Relaxed structures: Ta2Nb5

Films of Ta2Nb5 with (110) faces were cut to different thicknesses. Each has the bulk's composition, and bare surfaces. The in-plane lattice was held at the bulk's, and all atoms relaxed.

Ta2Nb5 (I4/mmm), relaxed in r2SCAN+D3(BJ)+SOC:
{"group": "I4/mmm", "cell": {"a": 3.284, "c": 23.019}, "sites": [["Nb", "2a", 0, 0, 0], ["Nb", "4e", 0, 0, 0.1425], ["Nb", "4e", 0, 0, 0.4284], ["Ta", "4e", 0, 0, 0.2861]]}

The (110) surface of Ta2Nb5 (I4/mmm), 4.6 Å film, relaxed in r2SCAN:
14
Lattice="4.6715 0 0 -2.3358 11.5688 0 0 0 15.3132" pbc="T T F"
Nb 2.336 3.302 6.54
Nb 0 8.267 6.54
Nb 2.336 0 6.609
Nb 0 1.669 6.605
Ta 0 4.935 6.634
Ta 2.336 6.634 6.634
Nb 2.336 9.9 6.605
Nb 0 0 8.704
Nb 2.336 1.669 8.708
Ta 2.336 4.935 8.68
Ta 0 6.634 8.68
Nb 0 9.9 8.708
Nb 0 3.302 8.774
Nb 2.336 8.267 8.774

The (110) surface of Ta2Nb5 (I4/mmm), 4.6 Å film, relaxed in PBEsol:
14
Lattice="4.6263 0 0 -2.3132 11.4837 0 0 0 15.3132" pbc="T T F"
Nb 2.313 0 6.616
Nb 0 1.65 6.606
Nb 2.313 3.273 6.561
Ta 0 4.901 6.627
Ta 2.313 6.582 6.627
Nb 0 8.211 6.561
Nb 2.313 9.833 6.606
Nb 0 0 8.697
Nb 2.313 1.65 8.707
Ta 2.313 4.901 8.686
Ta 0 6.582 8.686
Nb 0 9.833 8.707
Nb 0 3.273 8.753
Nb 2.313 8.211 8.753

The (110) surface of Ta2Nb5 (I4/mmm), 6.9 Å film, relaxed in r2SCAN:
21
Lattice="4.6715 0 0 -2.3358 11.5688 0 0 0 17.6264" pbc="T T F"
Nb 0 1.676 6.541
Nb 2.336 3.308 6.504
Nb 0 8.26 6.504
Nb 2.336 9.892 6.541
Nb 2.336 0 6.569
Ta 0 4.948 6.591
Ta 2.336 6.621 6.591
Nb 0 0 8.813
Nb 2.336 1.667 8.813
Nb 0 3.297 8.813
Ta 2.336 4.941 8.813
Ta 0 6.628 8.813
Nb 2.336 8.272 8.813
Nb 0 9.902 8.813
Ta 0 4.948 11.035
Ta 2.336 6.621 11.035
Nb 2.336 0 11.058
Nb 0 1.676 11.085
Nb 2.336 3.308 11.122
Nb 0 8.26 11.122
Nb 2.336 9.892 11.085

The (110) surface of Ta2Nb5 (I4/mmm), 6.9 Å film, relaxed in PBEsol:
21
Lattice="4.6263 0 0 -2.3132 11.4837 0 0 0 17.6264" pbc="T T F"
Nb 2.313 3.278 6.527
Nb 0 8.206 6.527
Nb 2.313 0 6.584
Nb 0 1.656 6.558
Ta 0 4.912 6.595
Ta 2.313 6.572 6.595
Nb 2.313 9.828 6.558
Nb 0 0 8.813
Nb 2.313 1.652 8.813
Nb 0 3.272 8.813
Ta 2.313 4.905 8.813
Ta 0 6.579 8.813
Nb 2.313 8.212 8.813
Nb 0 9.832 8.813
Nb 2.313 0 11.043
Ta 0 4.912 11.032
Ta 2.313 6.572 11.032
Nb 0 1.656 11.068
Nb 2.313 3.278 11.099
Nb 0 8.206 11.099
Nb 2.313 9.828 11.068

The (110) surface of Ta2Nb5 (I4/mmm), 9.3 Å film, relaxed in r2SCAN:
28
Lattice="4.6715 0 0 -2.3358 11.5688 0 0 0 19.9396" pbc="T T F"
Nb 2.336 3.317 6.527
Nb 0 8.251 6.527
Nb 2.336 0 6.607
Nb 0 1.671 6.566
Ta 0 4.952 6.619
Ta 2.336 6.617 6.619
Nb 2.336 9.898 6.566
Nb 0 0 8.79
Nb 2.336 1.662 8.783
Nb 0 3.287 8.792
Ta 2.336 4.936 8.807
Ta 0 6.633 8.807
Nb 2.336 8.282 8.792
Nb 0 9.907 8.783
Nb 2.336 0 11.149
Nb 2.336 3.287 11.147
Ta 0 4.936 11.133
Ta 2.336 6.633 11.133
Nb 0 8.282 11.147
Nb 0 1.662 11.156
Nb 2.336 9.907 11.156
Nb 0 0 13.333
Ta 2.336 4.952 13.321
Ta 0 6.617 13.321
Nb 2.336 1.671 13.373
Nb 0 3.317 13.413
Nb 2.336 8.251 13.413
Nb 0 9.898 13.373

The (110) surface of Ta2Nb5 (I4/mmm), 9.3 Å film, relaxed in PBEsol:
28
Lattice="4.6263 0 0 -2.3132 11.4837 0 0 0 19.9396" pbc="T T F"
Nb 2.313 0 6.619
Nb 0 1.654 6.587
Nb 2.313 3.285 6.557
Ta 0 4.914 6.63
Ta 2.313 6.57 6.63
Nb 0 8.199 6.557
Nb 2.313 9.83 6.587
Nb 0 0 8.797
Nb 2.313 1.645 8.794
Nb 0 3.264 8.801
Ta 2.313 4.903 8.814
Ta 0 6.581 8.814
Nb 2.313 8.219 8.801
Nb 0 9.839 8.794
Nb 2.313 0 11.142
Nb 0 1.645 11.146
Nb 2.313 3.264 11.138
Ta 0 4.903 11.126
Ta 2.313 6.581 11.126
Nb 0 8.219 11.138
Nb 2.313 9.839 11.146
Nb 0 0 13.321
Ta 2.313 4.914 13.31
Ta 0 6.57 13.31
Nb 2.313 1.654 13.352
Nb 0 3.285 13.383
Nb 2.313 8.199 13.383
Nb 0 9.83 13.352

The (110) surface of Ta2Nb5 (I4/mmm), 11.6 Å film, relaxed in r2SCAN:
35
Lattice="4.6715 0 0 -2.3358 11.5688 0 0 0 22.2527" pbc="T T F"
Nb 0 1.676 6.548
Nb 2.336 3.315 6.52
Nb 0 8.254 6.52
Nb 2.336 9.893 6.548
Nb 2.336 0 6.583
Ta 0 4.95 6.608
Ta 2.336 6.619 6.608
Nb 0 0 8.767
Nb 2.336 1.661 8.779
Nb 0 3.291 8.802
Ta 2.336 4.941 8.802
Ta 0 6.628 8.802
Nb 2.336 8.278 8.802
Nb 0 9.908 8.779
Nb 2.336 0 11.126
Nb 0 1.627 11.126
Nb 2.336 3.265 11.126
Ta 0 4.941 11.126
Ta 2.336 6.628 11.126
Nb 0 8.304 11.126
Nb 2.336 9.942 11.126
Nb 0 0 13.486
Nb 2.336 1.661 13.474
Nb 0 3.291 13.451
Ta 2.336 4.941 13.45
Ta 0 6.628 13.45
Nb 2.336 8.278 13.451
Nb 0 9.908 13.474
Ta 0 4.95 15.645
Ta 2.336 6.619 15.645
Nb 2.336 0 15.67
Nb 0 1.676 15.705
Nb 2.336 3.315 15.733
Nb 0 8.254 15.733
Nb 2.336 9.893 15.705

The (110) surface of Ta2Nb5 (I4/mmm), 11.6 Å film, relaxed in PBEsol:
35
Lattice="4.6263 0 0 -2.3132 11.4837 0 0 0 22.2527" pbc="T T F"
Nb 2.313 0 6.613
Nb 0 1.657 6.582
Nb 2.313 3.282 6.56
Ta 0 4.914 6.628
Ta 2.313 6.57 6.628
Nb 0 8.202 6.56
Nb 2.313 9.827 6.582
Nb 0 0 8.792
Nb 2.313 1.646 8.801
Nb 0 3.267 8.818
Ta 2.313 4.905 8.822
Ta 0 6.579 8.822
Nb 2.313 8.217 8.818
Nb 0 9.838 8.801
Nb 2.313 0 11.126
Nb 0 1.62 11.126
Nb 2.313 3.247 11.126
Ta 0 4.907 11.126
Ta 2.313 6.576 11.126
Nb 0 8.237 11.126
Nb 2.313 9.863 11.126
Nb 0 3.267 13.434
Ta 2.313 4.905 13.431
Ta 0 6.579 13.431
Nb 2.313 8.217 13.434
Nb 0 0 13.461
Nb 2.313 1.646 13.452
Nb 0 9.838 13.452
Nb 2.313 0 15.64
Ta 0 4.914 15.624
Ta 2.313 6.57 15.624
Nb 0 1.657 15.671
Nb 2.313 3.282 15.693
Nb 0 8.202 15.693
Nb 2.313 9.827 15.671

The (110) surface of Ta2Nb5 (I4/mmm), 11.6 Å film, relaxed in r2SCAN+D3(BJ)+SOC:
35
Lattice="4.6444 0 0 -2.3222 11.5082 0 0 0 22.2527" pbc="T T F"
Nb 0 1.664 6.543
Nb 2.322 3.299 6.516
Nb 0 8.209 6.516
Nb 2.322 9.844 6.543
Nb 2.322 0 6.579
Ta 0 4.924 6.606
Ta 2.322 6.584 6.606
Nb 0 0 8.777
Nb 2.322 1.651 8.785
Nb 0 3.271 8.807
Ta 2.322 4.914 8.81
Ta 0 6.595 8.81
Nb 2.322 8.237 8.807
Nb 0 9.857 8.785
Nb 2.322 0 11.126
Nb 0 1.621 11.126
Nb 2.322 3.247 11.126
Ta 0 4.913 11.126
Ta 2.322 6.596 11.126
Nb 0 8.261 11.126
Nb 2.322 9.888 11.126
Nb 0 3.271 13.445
Ta 2.322 4.914 13.443
Ta 0 6.595 13.443
Nb 2.322 8.237 13.445
Nb 0 0 13.476
Nb 2.322 1.651 13.468
Nb 0 9.857 13.468
Ta 0 4.924 15.646
Ta 2.322 6.584 15.646
Nb 2.322 0 15.674
Nb 0 1.664 15.71
Nb 2.322 3.299 15.736
Nb 0 8.209 15.736
Nb 2.322 9.844 15.71
